Relaxed structures: TiV3In2C2

In TiV3In2C2, one Ti atom in 4 was replaced by Mn, Zr or Ta. All runs used one cell of 32 atoms, in which the atoms and the lattice relaxed.

TiV3In2C2 (P3m1), relaxed in PBEsol:
{"group": "P3m1", "cell": {"a": 3.005, "c": 13.638}, "sites": [["C", "1c", "2/3", "1/3", 0.423], ["C", "1c", "2/3", "1/3", 0.9155], ["In", "1a", 0, 0, 0.6689], ["In", "1b", "1/3", "2/3", 0.1775], ["Ti", "1a", 0, 0, 0], ["V", "1a", 0, 0, 0.347], ["V", "1b", "1/3", "2/3", 0.4996], ["V", "1b", "1/3", "2/3", 0.8379]]}

Mn substituting for Ti in TiV3In2C2 (P3m1), 1 in 4, spin-polarized, relaxed in PBEsol:
{"group": "P3m1", "cell": {"a": 5.998, "c": 13.547}, "sites": [["C", "1c", "2/3", "1/3", 0.0843], ["C", "1c", "2/3", "1/3", 0.5774], ["C", "3d", 0.1666, 0.3331, 0.5775], ["C", "3d", 0.1683, 0.3366, 0.0822], ["In", "1a", 0, 0, 0.8227], ["In", "1b", "1/3", "2/3", 0.3303], ["In", "3d", 0.0047, 0.5023, 0.8256], ["In", "3d", 0.333, 0.1665, 0.3298], ["Mn", "1b", "1/3", "2/3", 0.0089], ["Ti", "3d", 0.3364, 0.1682, 0.9989], ["V", "1a", 0, 0, 0.1583], ["V", "1a", 0, 0, 0.5005], ["V", "1b", "1/3", "2/3", 0.6538], ["V", "3d", 0.0013, 0.5007, 0.1601], ["V", "3d", 0.3333, 0.1666, 0.6545], ["V", "3d", 0.5001, 0.0003, 0.5004]]}

Zr substituting for Ti in TiV3In2C2 (P3m1), 1 in 4, relaxed in PBEsol:
{"group": "P3m1", "cell": {"a": 6.038, "c": 13.722}, "sites": [["C", "1c", "2/3", "1/3", 0.0859], ["C", "1c", "2/3", "1/3", 0.576], ["C", "3d", 0.1635, 0.3271, 0.089], ["C", "3d", 0.1668, 0.3337, 0.5757], ["In", "1a", 0, 0, 0.8235], ["In", "1b", "1/3", "2/3", 0.3318], ["In", "3d", 0.3338, 0.1669, 0.3323], ["In", "3d", 0.5026, 0.0052, 0.8177], ["Ti", "3d", 0.3327, 0.1663, 0.0022], ["V", "1a", 0, 0, 0.1657], ["V", "1a", 0, 0, 0.5], ["V", "1b", "1/3", "2/3", 0.6511], ["V", "3d", 0.3327, 0.1663, 0.6507], ["V", "3d", 0.5, 0.0001, 0.5002], ["V", "3d", 0.5008, 0.0016, 0.1641], ["Zr", "1b", "1/3", "2/3", 0.9934]]}

Ta substituting for Ti in TiV3In2C2 (P3m1), 1 in 4, relaxed in PBEsol:
{"group": "P3m1", "cell": {"a": 6.026, "c": 13.637}, "sites": [["C", "1c", "2/3", "1/3", 0.0846], ["C", "1c", "2/3", "1/3", 0.577], ["C", "3d", 0.1655, 0.331, 0.0861], ["C", "3d", 0.1666, 0.3332, 0.5767], ["In", "1a", 0, 0, 0.8223], ["In", "1b", "1/3", "2/3", 0.3314], ["In", "3d", 0.3333, 0.1667, 0.3315], ["In", "3d", 0.5007, 0.0014, 0.8211], ["Ta", "1b", "1/3", "2/3", 0.9986], ["Ti", "3d", 0.3343, 0.1671, 0.9998], ["V", "1a", 0, 0, 0.1618], ["V", "1a", 0, 0, 0.5006], ["V", "1b", "1/3", "2/3", 0.6525], ["V", "3d", 0.3331, 0.1666, 0.6527], ["V", "3d", 0.5001, 0.0002, 0.5007], ["V", "3d", 0.501, 0.002, 0.1628]]}
